Ti6AlGaC (F-43m)

Ti6AlGaC was modelled from V6Ga2C (Immm) by replacing V by Ti, then replacing 50% of the Ga by Al in an ordered pattern.

PBEsol: plane-wave DFT (Quantum ESPRESSO), gave the structure
SevenNet-l3i5: machine-learned potential, relaxed for itself
r2SCAN: meta-GGA DFT (VASP), relaxed for itself
mBEEF: meta-GGA DFT (VASP), relaxed for itself

Computing times, on virtual CPUs of a shared Intel Xeon server
Method | k-points | One run
PBEsol (Quantum ESPRESSO) | 8×8×8 | 3.9 min on 8 CPUs
r2SCAN (VASP) | 8×8×8 | not given
mBEEF (VASP) | 8×8×8 | not given
SevenNet-l3i5 | n/a | under 1 s on 1 CPU
One run is the wall time to compute the 9-atom cell from scratch, at fixed geometry with those k-points, plus any analysis of its bands, orbitals and charges, which differs between methods.

The formation energy's elemental references include diamond-cubic C. mBEEF is a meta-GGA that was fitted to molecules, solids and adsorption together. The density of states is a broadened average over interpolated bands, and can be 20% or more from the value at the Fermi level itself. The spins were started parallel, and another order may lie lower.

The crystal is cubic (F-43m). Its primitive cell in fractional coordinates:
a, b, c = 5.749, 5.749, 5.749 Å; α, β, γ = 120°, 120°, 90°
C 0 0 0
Ti 0.2554 0.2554 0
Ti 0.7446 0.7446 0
Ti 0.2554 0.2554 0.5108
Ti 0.7446 0.7446 0.4892
Ti 0.7446 0.2554 0
Ti 0.2554 0.7446 0
Al 0.25 0.75 0.5
Ga 0.75 0.25 0.5

Formation energy (eV/atom): PBEsol gives −0.467, SevenNet-l3i5 gives −0.522, r2SCAN gives −0.500
Spin moment per atom (μB): PBEsol gives 0.21, r2SCAN gives 0.27, mBEEF gives 0.26
Volume per atom (Å³): PBEsol gives 14.93, SevenNet-l3i5 gives 15.58, r2SCAN gives 15.36, mBEEF gives 15.22
Bulk modulus (GPa): SevenNet-l3i5 gives 119
Density of states within 0.4 eV of E_F (states/eV per atom): PBEsol gives 1.07, r2SCAN gives 0.93, mBEEF gives 0.94

It has no band gap in PBEsol, and the states at the Fermi level are mainly Ti d.

At 0 K, SevenNet-l3i5 finds no imaginary vibration in a supercell of 72 atoms.